Relaxed structures: GeSc2S2Te2

Superlattices of GeSc2S2Te2 and GeBi2S2Te2 were built with (001) interfaces. Each has n planes of Sc and then n of Bi, and n was varied. Indices refer to the conventional cell of the ordered crystal (Imm2). Each stands free: its atoms and lattice relaxed, so the two kinds of layer share one in-plane lattice. The two pure crystals are given unstrained, in the same structure.

GeScBiS2Te2 (Imm2), 1 + 1 superlattice, unstable to distortion according to a learned potential, relaxed in PBEsol:
{"group": "Imm2", "cell": {"a": 5.549, "b": 5.924, "c": 11.489}, "sites": [["Bi", "2b", 0, 0.5, 0.4932], ["Ge", "2b", 0, 0.5, 0.9644], ["S", "2a", 0, 0, 0.0288], ["S", "2b", 0, 0.5, 0.7651], ["Sc", "2a", 0, 0, 0.2482], ["Te", "2a", 0, 0, 0.5068], ["Te", "2b", 0, 0.5, 0.2435]]}

GeScBiS2Te2 (Pmm2), 2 + 2 superlattice, unstable to distortion according to a learned potential, relaxed in PBEsol:
{"group": "Pmm2", "cell": {"a": 5.522, "b": 5.926, "c": 11.836}, "sites": [["Bi", "1a", 0, 0, 0.4865], ["Bi", "1b", 0, 0.5, 0.2265], ["Ge", "1a", 0, 0, 0.9534], ["Ge", "1d", 0.5, 0.5, 0.539], ["S", "1a", 0, 0, 0.7596], ["S", "1b", 0, 0.5, 0.9997], ["S", "1c", 0.5, 0, 0.541], ["S", "1d", 0.5, 0.5, 0.2133], ["Sc", "1c", 0.5, 0, 0.7533], ["Sc", "1d", 0.5, 0.5, 0.0119], ["Te", "1a", 0, 0, 0.2444], ["Te", "1b", 0, 0.5, 0.5078], ["Te", "1c", 0.5, 0, 0.9992], ["Te", "1d", 0.5, 0.5, 0.7646]]}

GeScBiS2Te2 (Imm2), 3 + 3 superlattice, unstable to distortion according to a learned potential, relaxed in r2SCAN:
{"group": "Imm2", "cell": {"a": 5.607, "b": 5.991, "c": 35.077}, "sites": [["Bi", "2a", 0, 0, 0.7497], ["Bi", "2b", 0, 0.5, 0.1637], ["Bi", "2b", 0, 0.5, 0.8313], ["Ge", "2b", 0, 0.5, 0.3269], ["Ge", "2b", 0, 0.5, 0.6468], ["Ge", "2b", 0, 0.5, 0.9865], ["S", "2a", 0, 0, 0.0069], ["S", "2a", 0, 0, 0.3457], ["S", "2a", 0, 0, 0.6695], ["S", "2b", 0, 0.5, 0.2609], ["S", "2b", 0, 0.5, 0.5798], ["S", "2b", 0, 0.5, 0.9223], ["Sc", "2a", 0, 0, 0.0767], ["Sc", "2a", 0, 0, 0.4179], ["Sc", "2b", 0, 0.5, 0.5035], ["Te", "2a", 0, 0, 0.1615], ["Te", "2a", 0, 0, 0.5019], ["Te", "2a", 0, 0, 0.843], ["Te", "2b", 0, 0.5, 0.0823], ["Te", "2b", 0, 0.5, 0.4247], ["Te", "2b", 0, 0.5, 0.7485]]}

GeScBiS2Te2 (Imm2), 3 + 3 superlattice, unstable to distortion according to a learned potential, relaxed in PBEsol:
{"group": "Imm2", "cell": {"a": 5.555, "b": 5.899, "c": 34.104}, "sites": [["Bi", "2a", 0, 0, 0.1668], ["Bi", "2a", 0, 0, 0.8307], ["Bi", "2b", 0, 0.5, 0.751], ["Ge", "2a", 0, 0, 0.3288], ["Ge", "2a", 0, 0, 0.6489], ["Ge", "2a", 0, 0, 0.9879], ["S", "2a", 0, 0, 0.2594], ["S", "2a", 0, 0, 0.5789], ["S", "2a", 0, 0, 0.9208], ["S", "2b", 0, 0.5, 0.0044], ["S", "2b", 0, 0.5, 0.344], ["S", "2b", 0, 0.5, 0.6681], ["Sc", "2a", 0, 0, 0.5037], ["Sc", "2b", 0, 0.5, 0.0764], ["Sc", "2b", 0, 0.5, 0.418], ["Te", "2a", 0, 0, 0.0819], ["Te", "2a", 0, 0, 0.4222], ["Te", "2a", 0, 0, 0.7451], ["Te", "2b", 0, 0.5, 0.1627], ["Te", "2b", 0, 0.5, 0.5037], ["Te", "2b", 0, 0.5, 0.8466]]}
